Tetragonal Sr2Pd2NiBi4 from first principles

The starting structure is that of Ca2Pd3Sb4 (I4/mmm), with the Pd on one of its sites replaced by Ni, Ca replaced by Sr, and Sb replaced by Bi.

Method
VASP relaxed the atoms and the lattice in PBE, with PBE PAW potentials (Ni_pv, Sr_sv, Pd, Bi), a 520 eV cutoff, Gaussian smearing of 0.1 eV and 6×6×6 k-points along the computed cell's own vectors. The spins are collinear and spin–orbit coupling is left out, so no moment has an orbital part. An atom's moment is the part within a sphere round it, so the atoms' moments needn't add up to the cell's.

Computing times, on virtual CPUs of a shared Intel Xeon server
Method | k-points | Work | Runs | Total CPU time
PBE (VASP) | 6×6×6 | 1 cell of 18 atoms, relaxed | 4 | 6.7 h
A total includes any relaxation, mostly from another method's geometry, and further runs for band edges, spin states, other properties or references, whose cells and meshes can differ.

The PBE formation energy is against the pure elements, each relaxed by the same method, and has no fitted corrections. In a test on known compounds, such values lay typically 0.05 eV per atom from measured enthalpies, and over 0.18 in one case of ten. It doesn't show whether the crystal is stable against other compounds.

Structure
The crystal is tetragonal, I4/mmm (No. 139), with a = 4.777 Å, c = 41.942 Å. These and the sites are of the conventional cell, and the computed one has 18 atoms.

Element | Site | Position | Spin moment in PBE (μB)
Ni | 4e | 0, 0, 0.3466 | 0.00
Sr | 4e | 0, 0, 0.1890 | 0.00
Sr | 4e | 0, 0, 0.0550 | 0.00
Pd | 4d | 0, 1/2, 1/4 | 0.00
Pd | 4c | 0, 1/2, 0 | 0.00
Bi | 8g | 0, 1/2, 0.1228 | 0.00
Bi | 4e | 0, 0, 0.2844 | 0.00
Bi | 4e | 0, 0, 0.4614 | 0.00

Results
Property | Method and value
Net spin moment of the 18-atom cell | PBE gives 0.00 μB
Formation energy | PBE gives −0.519 eV/atom
Volume | PBE gives 26.59 Å³ per atom

In PBE the state given has no atom with a moment of 0.1 μB or more, and no gap or one of under 0.1 eV. Its spins started with sizes of 1.5 μB on Ni. The crystal was first relaxed from a start with parallel spins, and one other pattern of signs was then tried at that geometry. That ended with much the same moments as the first. An order that wasn't tried may lie lower. The relaxation kept the symmetry of the atoms and their starting spins. Any distortions of under 0.02 Å were then averaged out.